GaAl2P2As (Cm)

The starting structure is that of AlP (P6_3mc), with 1/3 of the P replaced by As and 1/3 of the Al replaced by Ga in one ordered arrangement.

The geometry is from PBE (VASP, 450 eV cutoff) under symmetry constraints. Single-point runs followed with the hybrid HSE06@PBE (GPAW). Values from the machine-learned potential SevenNet-0 follow a separate relaxation.

Computing times, on virtual CPUs of a shared server
Method | k-points | One run
PBE (VASP) | 7×4×7 | not given
r2SCAN (GPAW) | 7×4×7 | 9.4 min on 4 CPUs
HSE06@PBE (GPAW) | 4×2×4 | 6.7 min on 2 CPUs
SevenNet-0 | n/a | under 1 s on 1 CPU
One run is the wall time to compute the 12-atom cell from scratch, at fixed geometry with those k-points, plus any analysis of its bands, orbitals and charges, which differs between methods.

The formation energy's elemental references include orthorhombic P.

{"space_group": "Cm (No. 8)", "abc_angstrom": [20.459, 3.938, 6.472], "angles": [90, 90.04, 90], "sites": [["Al", "2a", 0.8894, 0, 0.9969], ["Al", "2a", 0.7812, 0, 0.4954], ["Al", "2a", 0.2256, 0, 0.0081], ["Al", "2a", 0.1078, 0, 0.5084], ["P", "2a", 0.5534, 0, 0.6245], ["P", "2a", 0.4427, 0, 0.1226], ["P", "2a", 0.8902, 0, 0.6246], ["P", "2a", 0.7802, 0, 0.1261], ["Ga", "2a", 0.552, 0, 0.9942], ["Ga", "2a", 0.444, 0, 0.4957], ["As", "2a", 0.2228, 0, 0.6266], ["As", "2a", 0.1108, 0, 0.1269]]}

Property | Method and value
Band gap (eV) | PBE gives 1.58, HSE06@PBE gives 2.29
Formation energy (eV/atom) | PBE gives −0.506, SevenNet-0 gives −0.527
Volume per atom (Å³) | PBE gives 21.73, SevenNet-0 gives 21.70
Bulk modulus (GPa) | SevenNet-0 gives 77
Harmonic-mean electron mass (m_e) | PBE gives 0.260
Harmonic-mean hole mass (m_e) | PBE gives 0.31

In PBE the gap is direct; the valence edge is mainly As p and P p.

At 0 K, SevenNet-0 finds no imaginary vibration in a supercell of 48 atoms.